Relaxed structures: NaV2O5

Hydrostatic pressure was applied to NaV2O5. The atoms and the lattice relaxed at each pressure.

NaV2O5 (Pmmn), spin-polarized, unstable to distortion according to a learned potential, relaxed in PBEsol (VASP):
{"group": "Pmmn", "origin": 2, "cell": {"a": 3.583, "b": 11.276, "c": 4.844}, "sites": [["Na", "2b", 0.25, 0.75, 0.1322], ["O", "2a", 0.25, 0.25, 0.5217], ["O", "4e", 0.25, 0.1164, 0.0628], ["O", "4e", 0.25, 0.5711, 0.4879], ["V", "4e", 0.25, 0.0993, 0.3949]]}

NaV2O5 (Pmmn), at 3 GPa, spin-polarized, relaxed in PBEsol (VASP):
{"group": "Pmmn", "origin": 2, "cell": {"a": 3.596, "b": 11.239, "c": 4.469}, "sites": [["Na", "2b", 0.25, 0.75, 0.1392], ["O", "2a", 0.25, 0.25, 0.4984], ["O", "4e", 0.25, 0.1098, 0.0206], ["O", "4e", 0.25, 0.5716, 0.4977], ["V", "4e", 0.25, 0.097, 0.382]]}

NaV2O5 (Pmmn), at 6 GPa, spin-polarized, relaxed in PBEsol (VASP):
{"group": "Pmmn", "origin": 2, "cell": {"a": 3.634, "b": 11.284, "c": 4.076}, "sites": [["Na", "2b", 0.25, 0.75, 0.1221], ["O", "2a", 0.25, 0.25, 0.4819], ["O", "4e", 0.25, 0.1038, 0.9894], ["O", "4e", 0.25, 0.5756, 0.5056], ["V", "4e", 0.25, 0.0947, 0.3879]]}

NaV2O5 (Pmmn), at 12 GPa, spin-polarized, relaxed in PBEsol (VASP):
{"group": "Pmmn", "origin": 2, "cell": {"a": 3.665, "b": 11.247, "c": 3.823}, "sites": [["Na", "2b", 0.25, 0.75, 0.0906], ["O", "2a", 0.25, 0.25, 0.4806], ["O", "4e", 0.25, 0.099, 0.9759], ["O", "4e", 0.25, 0.5784, 0.5079], ["V", "4e", 0.25, 0.0935, 0.4039]]}

NaV2O5 (Pmmn), at 12 GPa, spin-polarized, relaxed in r2SCAN (VASP) (doubtful):
{"group": "Pmmn", "origin": 2, "cell": {"a": 3.647, "b": 11.368, "c": 3.914}, "sites": [["Na", "2b", 0.25, 0.75, 0.1124], ["O", "2a", 0.25, 0.25, 0.4824], ["O", "4e", 0.25, 0.103, 0.9771], ["O", "4e", 0.25, 0.5731, 0.5014], ["V", "4e", 0.25, 0.0954, 0.3948]]}
